Relaxed structures: In2GaAlO6

Biaxial strain was applied to In2GaAlO6 in the (11-20) plane. Positive strain is tensile. The atoms and the rest of the lattice relaxed, so that the only stress is the imposed one.

In2GaAlO6 (R3), +0.5% biaxial strain in the (11-20) plane, relaxed in PBEsol (VASP):
10
Lattice="-3.9962 2.7529 2.6066 -0.3659 5.5082 -0.0005 -3.9965 2.7534 -2.6075" pbc="T T T"
O -5.109 6.299 -1.915
O -2.316 5.473 -0.886
O -4.68 3.676 -0.814
Ga -1.184 1.567 -0.001
Al -2.934 3.861 0
In -5.36 7.07 0.003
In -7.166 9.436 0.002
O -3.465 7.549 0.733
O -6.129 5.525 1.175
O -3.449 4.615 1.697

In2GaAlO6 (R3), +1% biaxial strain in the (11-20) plane, relaxed in PBEsol (VASP):
10
Lattice="-4.016 2.7665 2.5952 -0.3678 5.5356 -0.0008 -4.0165 2.7672 -2.5967" pbc="T T T"
O -5.135 6.329 -1.908
O -2.327 5.501 -0.883
O -4.702 3.692 -0.812
Ga -1.188 1.579 -0.003
Al -2.95 3.876 0
In -5.386 7.111 0.006
In -7.203 9.478 0.004
O -3.483 7.588 0.729
O -6.159 5.553 1.165
O -3.467 4.639 1.689

In2GaAlO6 (R3), +1.5% biaxial strain in the (11-20) plane, relaxed in PBEsol (VASP):
10
Lattice="-4.0359 2.7801 2.5842 -0.3696 5.563 -0.0009 -4.0364 2.7809 -2.5858" pbc="T T T"
O -5.162 6.359 -1.9
O -2.338 5.528 -0.88
O -4.724 3.708 -0.81
Ga -1.191 1.592 -0.004
Al -2.966 3.89 0
In -5.413 7.152 0.01
In -7.24 9.52 0.007
O -3.501 7.627 0.726
O -6.189 5.58 1.155
O -3.485 4.663 1.682

In2GaAlO6 (R3), +1.5% biaxial strain in the (11-20) plane, other dimensions held, relaxed in PBEsol (VASP):
10
Lattice="-4.0361 2.7805 2.6182 -0.3696 5.563 0 -4.0361 2.7805 -2.6182" pbc="T T T"
O -5.16 6.361 -1.92
O -2.337 5.528 -0.893
O -4.727 3.71 -0.819
Ga -1.195 1.587 -0.002
Al -2.963 3.894 0.001
In -5.416 7.146 0.006
In -7.239 9.528 0.005
O -3.502 7.624 0.737
O -6.189 5.581 1.178
O -3.483 4.662 1.706
